Relaxed structures: Mo4BSi

Films of Mo4BSi were cut with (110) or (101) faces. Each has the bulk's composition, and bare surfaces. The in-plane lattice was held at the bulk's, and all atoms relaxed.

Mo4BSi (P4/mcc), relaxed in r2SCAN+SOC:
{"group": "P4/mcc", "cell": {"a": 5.727, "c": 4.853}, "sites": [["B", "2c", 0.5, 0.5, 0.25], ["Mo", "8m", 0.1783, 0.3478, 0], ["Si", "2a", 0, 0, 0.25]]}

The (110) surface of Mo4BSi (P4/mcc), 8.1 Å film, relaxed in r2SCAN:
24
Lattice="4.853 0 0 0 8.0985 0 0 0 20.8328" pbc="T T F"
Mo 0 0.579 6.774
Mo 2.426 7.519 6.774
Mo 2.426 1.78 7.835
Mo 0 6.318 7.835
Si 1.213 4.049 8.016
Si 3.64 4.049 8.016
B 1.213 0 8.636
B 3.64 0 8.636
Mo 0 1.987 9.14
Mo 2.426 6.111 9.14
Mo 2.426 3.397 10.353
Mo 0 4.701 10.353
Mo 2.426 0.652 10.479
Mo 0 7.447 10.479
Mo 0 2.062 11.693
Mo 2.426 6.037 11.693
B 1.213 4.049 12.196
B 3.64 4.049 12.196
Si 1.213 0 12.817
Si 3.64 0 12.817
Mo 2.426 2.269 12.998
Mo 0 5.829 12.998
Mo 0 3.47 14.059
Mo 2.426 4.628 14.059

The (110) surface of Mo4BSi (P4/mcc), 8.1 Å film, relaxed in PBEsol:
24
Lattice="4.8349 0 0 0 8.0519 0 0 0 20.8328" pbc="T T F"
Mo 0 0.584 6.8
Mo 2.417 7.468 6.8
Mo 2.417 1.77 7.846
Mo 0 6.282 7.846
Si 1.209 4.026 8.021
Si 3.626 4.026 8.021
B 1.209 0 8.648
B 3.626 0 8.648
Mo 0 1.97 9.151
Mo 2.417 6.082 9.151
Mo 2.417 3.37 10.351
Mo 0 4.681 10.351
Mo 2.417 0.656 10.482
Mo 0 7.396 10.482
Mo 0 2.056 11.682
Mo 2.417 5.995 11.682
B 1.209 4.026 12.185
B 3.626 4.026 12.185
Si 1.209 0 12.812
Si 3.626 0 12.812
Mo 2.417 2.256 12.987
Mo 0 5.796 12.987
Mo 0 3.442 14.033
Mo 2.417 4.61 14.033

The (110) surface of Mo4BSi (P4/mcc), 8.1 Å film, relaxed in r2SCAN+SOC:
24
Lattice="4.8529 0 0 0 8.0992 0 0 0 20.8328" pbc="T T F"
Mo 0 0.583 6.774
Mo 2.426 7.516 6.774
Mo 2.426 1.781 7.833
Mo 0 6.318 7.833
Si 1.213 4.05 8.017
Si 3.64 4.05 8.017
B 1.213 0 8.635
B 3.64 0 8.635
Mo 0 1.987 9.139
Mo 2.426 6.113 9.139
Mo 2.426 3.396 10.354
Mo 0 4.703 10.354
Mo 2.426 0.654 10.479
Mo 0 7.446 10.479
Mo 0 2.063 11.694
Mo 2.426 6.036 11.694
B 1.213 4.05 12.198
B 3.64 4.05 12.198
Si 1.213 0 12.816
Si 3.64 0 12.816
Mo 2.426 2.268 13
Mo 0 5.831 13
Mo 0 3.467 14.059
Mo 2.426 4.632 14.059

The (101) surface of Mo4BSi (P4/mcc), 9.2 Å film, relaxed in r2SCAN:
30
Lattice="5.7265 0 0 0 7.5063 0 0 0 21.1027" pbc="T T F"
Si 5.719 6.666 6.567
Mo 1.172 4.335 6.705
Mo 3.806 0.808 6.854
B 2.847 2.885 6.855
Mo 3.649 5.098 7.223
Mo 1.057 1.452 7.335
Mo 4.729 2.787 8.26
Mo 1.985 6.665 8.393
Si 5.671 5.16 8.643
B 2.828 1.361 8.833
Mo 1.951 3.579 8.992
Mo 4.706 7.433 9.032
Mo 0.987 1.247 10.229
Mo 3.732 5.112 10.268
Si 5.692 3.575 10.551
B 2.881 7.328 10.551
Mo 3.732 2.038 10.835
Mo 0.987 5.903 10.874
Mo 1.951 3.571 12.11
Mo 4.706 7.224 12.071
B 2.828 5.789 12.269
Si 5.671 1.99 12.46
Mo 1.985 0.485 12.71
Mo 4.729 4.363 12.843
Mo 1.057 5.698 13.768
Mo 3.649 2.051 13.88
B 2.847 4.265 14.248
Mo 3.806 6.342 14.249
Mo 1.172 2.815 14.398
Si 5.719 0.484 14.536

The (101) surface of Mo4BSi (P4/mcc), 9.2 Å film, relaxed in PBEsol:
30
Lattice="5.6935 0 0 0 7.4695 0 0 0 21.1027" pbc="T T F"
Si 0.003 6.638 6.577
Mo 1.163 4.314 6.714
Mo 3.775 0.798 6.861
B 2.836 2.874 6.899
Mo 3.621 5.077 7.237
Mo 1.046 1.45 7.348
Mo 4.702 2.772 8.279
Mo 1.973 6.637 8.408
Si 5.643 5.136 8.648
B 2.812 1.361 8.828
Mo 1.948 3.559 9.013
Mo 4.678 7.4 9.04
Mo 0.982 1.237 10.226
Mo 3.707 5.094 10.268
Si 5.658 3.557 10.551
B 2.862 7.292 10.551
Mo 3.707 2.021 10.834
Mo 0.982 5.877 10.877
Mo 1.948 3.556 12.089
Mo 4.678 7.184 12.063
B 2.812 5.754 12.274
Si 5.643 1.979 12.454
Mo 1.973 0.478 12.695
Mo 4.702 4.342 12.824
Mo 1.046 5.665 13.755
Mo 3.621 2.038 13.866
B 2.836 4.241 14.204
Mo 3.775 6.317 14.242
Mo 1.163 2.801 14.389
Si 0.003 0.477 14.526

The (101) surface of Mo4BSi (P4/mcc), 9.2 Å film, relaxed in r2SCAN+SOC:
30
Lattice="5.727 0 0 0 7.5066 0 0 0 21.1027" pbc="T T F"
Si 5.721 6.666 6.566
Mo 1.173 4.334 6.704
Mo 3.806 0.805 6.853
B 2.847 2.883 6.855
Mo 3.649 5.099 7.223
Mo 1.055 1.452 7.334
Mo 4.728 2.787 8.262
Mo 1.985 6.666 8.394
Si 5.673 5.159 8.643
B 2.828 1.36 8.832
Mo 1.952 3.579 8.994
Mo 4.707 7.433 9.032
Mo 0.988 1.247 10.229
Mo 3.732 5.114 10.267
Si 5.692 3.575 10.551
B 2.881 7.328 10.551
Mo 3.732 2.036 10.836
Mo 0.988 5.903 10.873
Mo 1.952 3.571 12.109
Mo 4.707 7.223 12.071
B 2.828 5.79 12.271
Si 5.673 1.991 12.46
Mo 1.985 0.484 12.709
Mo 4.728 4.363 12.841
Mo 1.055 5.698 13.769
Mo 3.649 2.051 13.88
B 2.847 4.267 14.247
Mo 3.806 6.345 14.25
Mo 1.173 2.816 14.398
Si 5.721 0.485 14.536
